Relaxed structures: MgSiO3

Biaxial strain was applied to MgSiO3 in the (010) plane. Positive strain is tensile. The atoms and the rest of the lattice relaxed, so that the only stress is the imposed one.

MgSiO3 (Pbcn), relaxed in LDA (VASP):
{"group": "Pbcn", "cell": {"a": 9.209, "b": 8.62, "c": 5.281}, "sites": [["Mg", "4c", 0, 0.0934, 0.75], ["Mg", "4c", 0, 0.2644, 0.25], ["O", "8d", 0.1167, 0.0937, 0.0795], ["O", "8d", 0.123, 0.2467, 0.5706], ["O", "8d", 0.1489, 0.4722, 0.2868], ["Si", "8d", 0.2081, 0.4077, 0.5662]]}

MgSiO3 (Pbcn), -1.5% biaxial strain in the (010) plane, relaxed in LDA (VASP):
{"group": "Pbcn", "cell": {"a": 9.071, "b": 8.751, "c": 5.202}, "sites": [["Mg", "4c", 0, 0.0926, 0.75], ["Mg", "4c", 0, 0.263, 0.25], ["O", "8d", 0.1162, 0.0921, 0.0827], ["O", "8d", 0.1234, 0.2477, 0.575], ["O", "8d", 0.1463, 0.4703, 0.286], ["Si", "8d", 0.2064, 0.4078, 0.5689]]}

MgSiO3 (Pbcn), -3% biaxial strain in the (010) plane, relaxed in LDA (VASP):
{"group": "Pbcn", "cell": {"a": 8.932, "b": 8.887, "c": 5.122}, "sites": [["Mg", "4c", 0, 0.0921, 0.75], ["Mg", "4c", 0, 0.2616, 0.25], ["O", "8d", 0.1156, 0.0907, 0.0858], ["O", "8d", 0.1237, 0.249, 0.5797], ["O", "8d", 0.1445, 0.4679, 0.2838], ["Si", "8d", 0.2048, 0.408, 0.571]]}

MgSiO3 (Pbcn), -4.5% biaxial strain in the (010) plane, relaxed in LDA (VASP):
{"group": "Pbcn", "cell": {"a": 8.794, "b": 9.032, "c": 5.043}, "sites": [["Mg", "4c", 0, 0.0921, 0.75], ["Mg", "4c", 0, 0.26, 0.25], ["O", "8d", 0.1149, 0.0895, 0.0887], ["O", "8d", 0.1237, 0.251, 0.5845], ["O", "8d", 0.1434, 0.4644, 0.2781], ["Si", "8d", 0.2034, 0.4084, 0.5714]]}

MgSiO3 (Pbcn), -4.5% biaxial strain in the (010) plane, other dimensions held, relaxed in LDA (VASP):
{"group": "Pbcn", "cell": {"a": 8.794, "b": 8.62, "c": 5.043}, "sites": [["Mg", "4c", 0, 0.0876, 0.75], ["Mg", "4c", 0, 0.2678, 0.25], ["O", "8d", 0.114, 0.0927, 0.0887], ["O", "8d", 0.129, 0.2399, 0.5807], ["O", "8d", 0.1398, 0.4729, 0.3007], ["Si", "8d", 0.2056, 0.4051, 0.5827]]}
